Relaxed structures: Ti2N2O

In Ti2N2O, a fraction x of the Ti atoms was replaced by Zr. Every composition used one cell of 10 atoms with 4 of these sites, and the atoms and the lattice relaxed.

Ti2N2O (C2/m), relaxed in r2SCAN+rVV10:
{"group": "C2/m", "cell": {"a": 9.581, "b": 4.005, "c": 6.131, "beta": 113.35}, "sites": [["N", "4i", 0.0215, 0.5, 0.2302], ["N", "4i", 0.1606, 0, 0.0647], ["O", "4i", 0.1434, 0, 0.6093], ["Ti", "4i", 0.021, 0, 0.2773], ["Ti", "4i", 0.1704, 0.5, 0.0926]]}

Ti2N2O (C2/m), relaxed in r2SCANh:
{"group": "C2/m", "cell": {"a": 9.616, "b": 3.993, "c": 6.149, "beta": 113.62}, "sites": [["N", "4i", 0.0226, 0.5, 0.2292], ["N", "4i", 0.1599, 0, 0.0624], ["O", "4i", 0.1423, 0, 0.6103], ["Ti", "4i", 0.0195, 0, 0.2768], ["Ti", "4i", 0.1701, 0.5, 0.0934]]}

ZrTi3N4O2 (Cm), relaxed in PBEsol:
{"group": "Cm", "cell": {"a": 9.524, "b": 4.069, "c": 6.401, "beta": 113.54}, "sites": [["N", "2a", 0.0207, 0.5, 0.2106], ["N", "2a", 0.1664, 0, 0.0607], ["N", "2a", 0.3354, 0.5, 0.9333], ["N", "2a", 0.4791, 0, 0.7731], ["O", "2a", 0.1432, 0, 0.6318], ["O", "2a", 0.3515, 0.5, 0.4015], ["Ti", "2a", 0.1664, 0.5, 0.0615], ["Ti", "2a", 0.3319, 0, 0.9206], ["Ti", "2a", 0.4703, 0.5, 0.716], ["Zr", "2a", 0.0351, 0, 0.291]]}

ZrTi3N4O2 (Cm), relaxed in r2SCAN:
{"group": "Cm", "cell": {"a": 9.602, "b": 4.082, "c": 6.447, "beta": 113.65}, "sites": [["N", "2a", 0.0214, 0.5, 0.2098], ["N", "2a", 0.1661, 0, 0.0595], ["N", "2a", 0.3354, 0.5, 0.9353], ["N", "2a", 0.4783, 0, 0.7741], ["O", "2a", 0.1427, 0, 0.632], ["O", "2a", 0.3527, 0.5, 0.4022], ["Ti", "2a", 0.1654, 0.5, 0.0603], ["Ti", "2a", 0.3321, 0, 0.921], ["Ti", "2a", 0.4705, 0.5, 0.7141], ["Zr", "2a", 0.0355, 0, 0.2916]]}

ZrTi3N4O2 (Cm), relaxed in r2SCAN+rVV10:
{"group": "Cm", "cell": {"a": 9.568, "b": 4.079, "c": 6.425, "beta": 113.68}, "sites": [["N", "2a", 0.0214, 0.5, 0.2107], ["N", "2a", 0.1663, 0, 0.06], ["N", "2a", 0.3353, 0.5, 0.9338], ["N", "2a", 0.4783, 0, 0.773], ["O", "2a", 0.1429, 0, 0.6324], ["O", "2a", 0.3515, 0.5, 0.401], ["Ti", "2a", 0.1664, 0.5, 0.0617], ["Ti", "2a", 0.3321, 0, 0.9204], ["Ti", "2a", 0.4697, 0.5, 0.7148], ["Zr", "2a", 0.0361, 0, 0.2921]]}

ZrTi3N4O2 (Cm), relaxed in r2SCANh:
{"group": "Cm", "cell": {"a": 9.587, "b": 4.071, "c": 6.438, "beta": 113.75}, "sites": [["N", "2a", 0.0218, 0.5, 0.2093], ["N", "2a", 0.1658, 0, 0.0586], ["N", "2a", 0.3354, 0.5, 0.9362], ["N", "2a", 0.4779, 0, 0.7744], ["O", "2a", 0.1424, 0, 0.6324], ["O", "2a", 0.3531, 0.5, 0.4023], ["Ti", "2a", 0.1652, 0.5, 0.0602], ["Ti", "2a", 0.3322, 0, 0.9212], ["Ti", "2a", 0.4708, 0.5, 0.7137], ["Zr", "2a", 0.0355, 0, 0.2916]]}

ZrTiN2O (C2/m), relaxed in PBEsol:
{"group": "C2/m", "cell": {"a": 9.58, "b": 4.131, "c": 6.65, "beta": 114.54}, "sites": [["N", "4i", 0.0233, 0.5, 0.2123], ["N", "4i", 0.1667, 0, 0.0574], ["O", "4i", 0.1497, 0, 0.6253], ["Ti", "4i", 0.1691, 0.5, 0.0665], ["Zr", "4i", 0.0377, 0, 0.289]]}

ZrTiN2O (C2/m), relaxed in r2SCAN+rVV10:
{"group": "C2/m", "cell": {"a": 9.621, "b": 4.142, "c": 6.675, "beta": 114.62}, "sites": [["N", "4i", 0.0239, 0.5, 0.2124], ["N", "4i", 0.1669, 0, 0.0569], ["O", "4i", 0.1496, 0, 0.6257], ["Ti", "4i", 0.1689, 0.5, 0.0662], ["Zr", "4i", 0.0386, 0, 0.2903]]}

ZrTiN2O (C2/m), relaxed in r2SCANh:
{"group": "C2/m", "cell": {"a": 9.637, "b": 4.137, "c": 6.683, "beta": 114.73}, "sites": [["N", "4i", 0.0243, 0.5, 0.2113], ["N", "4i", 0.1667, 0, 0.0555], ["O", "4i", 0.1489, 0, 0.6256], ["Ti", "4i", 0.1686, 0.5, 0.0662], ["Zr", "4i", 0.0377, 0, 0.2901]]}

Zr3TiN4O2 (Cm), relaxed in PBEsol:
{"group": "Cm", "cell": {"a": 10.074, "b": 4.22, "c": 6.682, "beta": 114.9}, "sites": [["N", "2a", 0.0371, 0.5, 0.2248], ["N", "2a", 0.1605, 0, 0.0607], ["N", "2a", 0.3401, 0.5, 0.9516], ["N", "2a", 0.4835, 0, 0.7862], ["O", "2a", 0.1411, 0, 0.6171], ["O", "2a", 0.3556, 0.5, 0.3761], ["Ti", "2a", 0.162, 0.5, 0.0766], ["Zr", "2a", 0.03, 0, 0.2777], ["Zr", "2a", 0.3218, 0, 0.9194], ["Zr", "2a", 0.4683, 0.5, 0.7098]]}

Zr3TiN4O2 (Cm), relaxed in r2SCAN:
{"group": "Cm", "cell": {"a": 10.171, "b": 4.234, "c": 6.732, "beta": 115.12}, "sites": [["N", "2a", 0.0385, 0.5, 0.2249], ["N", "2a", 0.1604, 0, 0.0594], ["N", "2a", 0.3404, 0.5, 0.9527], ["N", "2a", 0.4826, 0, 0.7868], ["O", "2a", 0.1406, 0, 0.6174], ["O", "2a", 0.3566, 0.5, 0.3757], ["Ti", "2a", 0.1613, 0.5, 0.0774], ["Zr", "2a", 0.0299, 0, 0.2784], ["Zr", "2a", 0.3213, 0, 0.9184], ["Zr", "2a", 0.4685, 0.5, 0.7088]]}

Zr3TiN4O2 (Cm), relaxed in r2SCAN+rVV10:
{"group": "Cm", "cell": {"a": 10.128, "b": 4.233, "c": 6.708, "beta": 115.07}, "sites": [["N", "2a", 0.0382, 0.5, 0.2256], ["N", "2a", 0.1606, 0, 0.0606], ["N", "2a", 0.3401, 0.5, 0.9516], ["N", "2a", 0.4827, 0, 0.7858], ["O", "2a", 0.1408, 0, 0.6174], ["O", "2a", 0.3557, 0.5, 0.3751], ["Ti", "2a", 0.162, 0.5, 0.0777], ["Zr", "2a", 0.0308, 0, 0.2787], ["Zr", "2a", 0.3215, 0, 0.9189], ["Zr", "2a", 0.4676, 0.5, 0.7087]]}

Zr3TiN4O2 (Cm), relaxed in r2SCANh:
{"group": "Cm", "cell": {"a": 10.157, "b": 4.225, "c": 6.722, "beta": 115.2}, "sites": [["N", "2a", 0.0391, 0.5, 0.2248], ["N", "2a", 0.1602, 0, 0.0589], ["N", "2a", 0.3404, 0.5, 0.9531], ["N", "2a", 0.4824, 0, 0.7871], ["O", "2a", 0.1404, 0, 0.6176], ["O", "2a", 0.3569, 0.5, 0.3754], ["Ti", "2a", 0.1612, 0.5, 0.0775], ["Zr", "2a", 0.0298, 0, 0.2785], ["Zr", "2a", 0.3212, 0, 0.9182], ["Zr", "2a", 0.4685, 0.5, 0.7089]]}

Zr2N2O (C2/m), relaxed in r2SCAN+rVV10:
{"group": "C2/m", "cell": {"a": 11.337, "b": 3.939, "c": 7.708, "beta": 121.77}, "sites": [["N", "4i", 0.0525, 0.5, 0.2307], ["N", "4i", 0.1603, 0, 0.9982], ["O", "4i", 0.1335, 0, 0.6231], ["Zr", "4i", 0.0174, 0, 0.3003], ["Zr", "4i", 0.1766, 0.5, 0.0951]]}

Zr2N2O (C2/m), relaxed in r2SCANh:
{"group": "C2/m", "cell": {"a": 11.388, "b": 3.919, "c": 7.744, "beta": 121.99}, "sites": [["N", "4i", 0.0534, 0.5, 0.2308], ["N", "4i", 0.1602, 0, 0.9963], ["O", "4i", 0.133, 0, 0.6234], ["Zr", "4i", 0.017, 0, 0.3007], ["Zr", "4i", 0.1769, 0.5, 0.0957]]}
